Relaxed structures: BaBiO3

In BaBiO3, one Bi atom in 6 (site 2 of 2) was replaced by Se or Sb. All runs used one cell of 30 atoms, in which the atoms and the lattice relaxed.

BaBiO3 (P-1), relaxed in HSE03:
{"group": "P-1", "cell": {"a": 6.13, "b": 6.13, "c": 6.159, "alpha": 90.35, "beta": 119.55, "gamma": 119.88}, "sites": [["Ba", "2i", 0.4926, 0.2488, 0.7412], ["Bi", "1a", 0, 0, 0], ["Bi", "1g", 0, 0.5, 0.5], ["O", "2i", 0.0042, 0.7819, 0.3037], ["O", "2i", 0.0729, 0.7375, 0.8114], ["O", "2i", 0.4782, 0.7005, 0.697]]}

Se substituting for Bi (site 2 of 2) in BaBiO3 (P-1), 1 in 6, relaxed in PBEsol (doubtful: the cells may differ in a second way, such as a distortion that only some of them made, so their differences needn't come from the stated change):
30
Lattice="3.0766 -1.788 5.0068 -6.0904 3.4654 5.0563 0.0544 -10.5235 -0.062" pbc="T T T"
Ba -0.005 -7.103 1.264
O -0.248 -1.66 1.476
Bi 0.032 -3.546 2.481
O -1.565 -8.128 3.374
O -2.9 0.158 3.429
O 0.273 -5.502 3.485
O 1.8 -2.845 3.484
Ba -3.012 -5.4 3.671
Ba -0.055 0.009 3.724
O 1.817 -8.132 4.052
O -1.192 -2.754 4.088
O -4.275 2.429 4.091
Bi 0.07 -7.045 4.978
Bi -3.02 -1.811 5.015
Bi -5.997 3.41 4.99
O -1.72 -6.043 5.893
O -4.796 -0.787 5.929
O 1.099 -0.665 6.157
Ba 0.087 -3.476 6.308
Ba -2.955 1.661 6.274
O 1.291 -6.09 6.475
O -4.736 -6.025 6.49
O -3.239 -3.363 6.496
O -0.142 -8.962 6.61
O -1.479 -0.677 6.665
Bi -2.97 -5.316 7.5
Se 0.054 -0.071 7.469
O -2.682 -7.197 8.497
O -1.167 -4.536 8.51
Ba -2.916 -1.765 8.716

Sb substituting for Bi (site 2 of 2) in BaBiO3 (P-1), 1 in 6, relaxed in PBEsol:
{"group": "P-1", "cell": {"a": 6.153, "b": 8.596, "c": 10.54, "alpha": 113.92, "beta": 106.7, "gamma": 90.52}, "sites": [["Ba", "2i", 0.1565, 0.4182, 0.3288], ["Ba", "2i", 0.1719, 0.9104, 0.3283], ["Ba", "2i", 0.4931, 0.7473, 0.0002], ["Bi", "1a", 0, 0, 0], ["Bi", "2i", 0.3329, 0.8329, 0.6657], ["Bi", "2i", 0.3342, 0.3341, 0.6682], ["O", "2i", 0.0114, 0.7078, 0.5018], ["O", "2i", 0.0722, 0.2694, 0.999], ["O", "2i", 0.1502, 0.4626, 0.8452], ["O", "2i", 0.1747, 0.8701, 0.8286], ["O", "2i", 0.2587, 0.0759, 0.6712], ["O", "2i", 0.305, 0.6161, 0.1548], ["O", "2i", 0.3457, 0.0433, 0.1716], ["O", "2i", 0.4111, 0.5936, 0.6677], ["O", "2i", 0.4902, 0.7961, 0.5017], ["Sb", "1c", 0, 0.5, 0]]}

Sb substituting for Bi (site 2 of 2) in BaBiO3 (P-1), 1 in 6, relaxed in r2SCAN:
{"group": "P-1", "cell": {"a": 6.173, "b": 8.634, "c": 10.588, "alpha": 113.93, "beta": 106.79, "gamma": 90.36}, "sites": [["Ba", "2i", 0.1588, 0.4179, 0.3286], ["Ba", "2i", 0.1698, 0.9107, 0.3286], ["Ba", "2i", 0.4951, 0.7467, 0.9999], ["Bi", "1a", 0, 0, 0], ["Bi", "2i", 0.3328, 0.8328, 0.6655], ["Bi", "2i", 0.3339, 0.3339, 0.6679], ["O", "2i", 0.0124, 0.7131, 0.5022], ["O", "2i", 0.0642, 0.2705, 0], ["O", "2i", 0.1503, 0.4573, 0.8465], ["O", "2i", 0.1738, 0.876, 0.8271], ["O", "2i", 0.2658, 0.0737, 0.6682], ["O", "2i", 0.3034, 0.6109, 0.154], ["O", "2i", 0.3473, 0.0488, 0.1723], ["O", "2i", 0.4023, 0.5944, 0.668], ["O", "2i", 0.4908, 0.7897, 0.5027], ["Sb", "1c", 0, 0.5, 0]]}

Sb substituting for Bi (site 2 of 2) in BaBiO3 (P-1), 1 in 6, relaxed in HSE03:
{"group": "P-1", "cell": {"a": 6.155, "b": 8.618, "c": 10.571, "alpha": 113.93, "beta": 106.75, "gamma": 90.4}, "sites": [["Ba", "2i", 0.1578, 0.4182, 0.3281], ["Ba", "2i", 0.1703, 0.91, 0.3281], ["Ba", "2i", 0.4941, 0.7462, 0], ["Bi", "1a", 0, 0, 0], ["Bi", "2i", 0.3329, 0.8329, 0.6657], ["Bi", "2i", 0.3335, 0.3334, 0.6669], ["O", "2i", 0.014, 0.7127, 0.5031], ["O", "2i", 0.0657, 0.2707, 0.9999], ["O", "2i", 0.1502, 0.4582, 0.8466], ["O", "2i", 0.1747, 0.8745, 0.8264], ["O", "2i", 0.2644, 0.0725, 0.6682], ["O", "2i", 0.3033, 0.6117, 0.1538], ["O", "2i", 0.3485, 0.0482, 0.1732], ["O", "2i", 0.4037, 0.5955, 0.6676], ["O", "2i", 0.4898, 0.7911, 0.5034], ["Sb", "1c", 0, 0.5, 0]]}

Sb substituting for Bi (site 2 of 2) in BaBiO3 (P-1), 1 in 6, relaxed in HSE06:
{"group": "P-1", "cell": {"a": 6.151, "b": 8.612, "c": 10.564, "alpha": 113.93, "beta": 106.75, "gamma": 90.39}, "sites": [["Ba", "2i", 0.1579, 0.4182, 0.3281], ["Ba", "2i", 0.1702, 0.9099, 0.3281], ["Ba", "2i", 0.4943, 0.7462, 0], ["Bi", "1a", 0, 0, 0], ["Bi", "2i", 0.3329, 0.8329, 0.6658], ["Bi", "2i", 0.3334, 0.3334, 0.6668], ["O", "2i", 0.0143, 0.713, 0.5033], ["O", "2i", 0.0652, 0.2707, 0.9999], ["O", "2i", 0.1501, 0.458, 0.8465], ["O", "2i", 0.1751, 0.8744, 0.8263], ["O", "2i", 0.2643, 0.0721, 0.668], ["O", "2i", 0.3034, 0.6113, 0.1538], ["O", "2i", 0.3489, 0.0483, 0.1734], ["O", "2i", 0.4034, 0.5957, 0.6674], ["O", "2i", 0.4896, 0.791, 0.5036], ["Sb", "1c", 0, 0.5, 0]]}
